WTaCo3Ir (R3m)

WTaCo3Ir was modelled from TiTaCo3Cu (R3m; itself made from TaCo2 by substitution) by replacing Cu by Ir, then replacing Ti by W.

How was it computed?
VASP relaxed the cell in PBEsol, with PBE PAW potentials (Co, Ta_pv, W_sv, Ir), a 450 eV cutoff, Gaussian smearing of 0.1 eV. A copy was also relaxed with the hybrid HSE06 (our DFT code), the machine-learned potential MACE-MPA-0 and r2SCAN (our DFT code).

Computing times, on virtual CPUs of a shared Intel Xeon server
Method | k-points | One run
PBEsol (VASP) | 9×9×9 | not given
r2SCAN (our DFT code) | 9×9×9 | 74 s on 1 CPU
mBEEF (VASP) | 9×9×9 | not given
HSE12 (our DFT code) | 7×7×7 | 2.1 min on 4 CPUs
HSE06 (our DFT code) | 7×7×7 | 94 s on 4 CPUs
RPA@PBEsol (VASP) | n/a | not given
MACE-MPA-0 | n/a | under 1 s on 1 CPU
One run is the wall time to compute the 6-atom cell from scratch, at fixed geometry with those k-points, plus any analysis of its bands, orbitals and charges, which differs between methods. The RPA's time for a cell covers about twenty starts of its program, on the primitive cell and several k-meshes, which count as one run.

A machine-learned potential finds that this structure, once disturbed, distorts and gains at least 24 meV per atom. The properties listed below are for a state with no moment on Co. HSE06 tends to make a metal's bands too wide and its moments too large, so a GGA is often nearer to measurement. The density of states is a broadened average over interpolated bands, and can be 20% or more from the value at the Fermi level itself.

Where are the atoms?
The crystal is trigonal (R3m). Its primitive cell in extended XYZ format, in Å:
6
Lattice="2.3434 1.3529 4.055 -2.3434 1.3529 4.055 0 -2.7059 4.055" pbc="T T T"
W 0 0 0.226
Co 1.167 -0.674 5.517
Co -1.167 -0.674 5.517
Co 0 1.348 5.517
Ir 0 0 7.557
Ta 0 0 3.037

What does the calculation predict?
Property | Method and value
Formation energy (eV/atom) | PBEsol gives −0.167, HSE06 gives 0.260, MACE-MPA-0 gives −0.152, r2SCAN gives −0.014
Volume per atom (Å³) | PBEsol gives 12.86, HSE06 gives 13.03, MACE-MPA-0 gives 13.19, r2SCAN gives 13.01
Density of states at E_F (states/eV per atom) | PBEsol gives 1.27, HSE06 gives 0.51, r2SCAN gives 1.13
Highest phonon at Γ (cm⁻¹) | HSE06 gives 409, MACE-MPA-0 gives 355, r2SCAN gives 378

It has no band gap in PBEsol, and the states at the Fermi level are mainly Co d. It has none in HSE12 or HSE06 either.

What is known of its stability?
At 0 K, r2SCAN finds it unstable, with imaginary vibration at the zone centre (down to 68i cm⁻¹). The RPA's numerical error is about 5 meV per atom in a crystal with a clear gap and 15 in one without (40 in a magnetic metal), or at times three times that, so it doesn't resolve smaller differences. Its formation energies count from magnetic elements whose own energies can be 0.1 to 0.2 eV per atom off. In RPA@PBEsol (VASP), at the PBEsol geometry and so with some strain energy, this crystal's formation energy from the elements is −0.078 eV/atom.